Trigonal HgZn2O3 from first principles

This crystal was modelled from CdZn2O3 (P3m1; itself made from ZnO by substitution) by replacing Cd by Hg.

PBE: plane-wave DFT (VASP), gave the structure
MACE-MPA-0: machine-learned potential, relaxed for itself

Computing times, on virtual CPUs of a shared server
Method | k-points | One run
PBE (VASP) | 12×12×4 | 2.1 min on 1 CPU
r2SCAN (VASP) | 12×12×4 | 11 min on 2 CPUs
MACE-MPA-0 | n/a | under 1 s on 1 CPU
One run is the wall time to compute the 6-atom cell from scratch, at fixed geometry with those k-points, plus any analysis of its bands, orbitals and charges, which differs between methods.

Property | PBE | MACE-MPA-0
Formation energy (eV/atom) | −0.965 | −1.100
Volume per atom (Å³) | 14.10 | 14.18
Bulk modulus (GPa) | n/a | 105

It has no band gap in PBE.

At 0 K, MACE-MPA-0 finds no imaginary vibration in a supercell of 24 atoms.

data_HgZn2O3
_symmetry_space_group_name_H-M 'P3m1'
_symmetry_Int_Tables_number 156
_cell_length_a 3.352
_cell_length_b 3.352
_cell_length_c 8.692
_cell_angle_alpha 90
_cell_angle_beta 90
_cell_angle_gamma 120
loop_
_atom_site_label
_atom_site_fract_x
_atom_site_fract_y
_atom_site_fract_z
O1 0.6667 0.3333 0.9431
O2 0.3333 0.6667 0.544
O3 0 0 0.2438
Zn1 0 0 0.016
Zn2 0.3333 0.6667 0.3201
Hg1 0.6667 0.3333 0.6831

Zn has 4 O at 1.95 to 2.05 Å; Hg has 4 O at 2.26 to 2.28 Å.